Relaxed structures: MnFe

Films of MnFe with (110) faces were cut to different thicknesses. Each has the bulk's composition, and bare surfaces. Indices refer to the conventional cell of the ordered crystal (P4/mmm). On the cubic axes of the simpler crystal in which Mn and Fe aren't told apart, (110) is of the type {100}. The in-plane lattice was held at the bulk's, and all atoms relaxed.

The (110) surface of MnFe (P4/mmm), 5.1 Å film, relaxed in PBEsol (GPAW) (doubtful):
6
Lattice="3.4445 0 0 0 3.4418 0 0 0 16.429" pbc="T T F"
Mn 0 1.721 6.521
Fe 1.722 0 6.568
Mn 0 0 8.214
Fe 1.722 1.721 8.214
Fe 1.722 0 9.861
Mn 0 1.721 9.908

The (110) surface of MnFe (P4/mmm), 6.9 Å film, relaxed in PBEsol (GPAW) (doubtful):
8
Lattice="3.4445 0 0 0 3.4418 0 0 0 18.1435" pbc="T T F"
Fe 1.722 0 6.557
Mn 0 1.721 6.604
Mn 0 0 8.126
Fe 1.722 1.721 8.199
Fe 1.722 0 9.945
Mn 0 1.721 10.018
Mn 0 0 11.54
Fe 1.722 1.721 11.587

The (110) surface of MnFe (P4/mmm), 8.6 Å film, relaxed in PBEsol (GPAW) (doubtful):
10
Lattice="3.4445 0 0 0 3.4418 0 0 0 19.858" pbc="T T F"
Fe 1.722 0 6.553
Mn 0 1.721 6.568
Mn 0 0 8.16
Fe 1.722 1.721 8.212
Fe 1.722 0 9.929
Mn 0 1.721 9.929
Fe 1.722 1.721 11.646
Mn 0 0 11.698
Fe 1.722 0 13.305
Mn 0 1.721 13.29

The (110) surface of MnFe (P4/mmm), 10.3 Å film, relaxed in PBEsol (GPAW) (doubtful):
12
Lattice="3.4445 0 0 0 3.4418 0 0 0 21.5725" pbc="T T F"
Fe 1.722 0 6.554
Mn 0 1.721 6.586
Mn 0 0 8.141
Fe 1.722 1.721 8.197
Fe 1.722 0 9.946
Mn 0 1.721 9.97
Mn 0 0 11.603
Fe 1.722 1.721 11.626
Fe 1.722 0 13.375
Mn 0 1.721 13.432
Mn 0 0 14.986
Fe 1.722 1.721 15.018
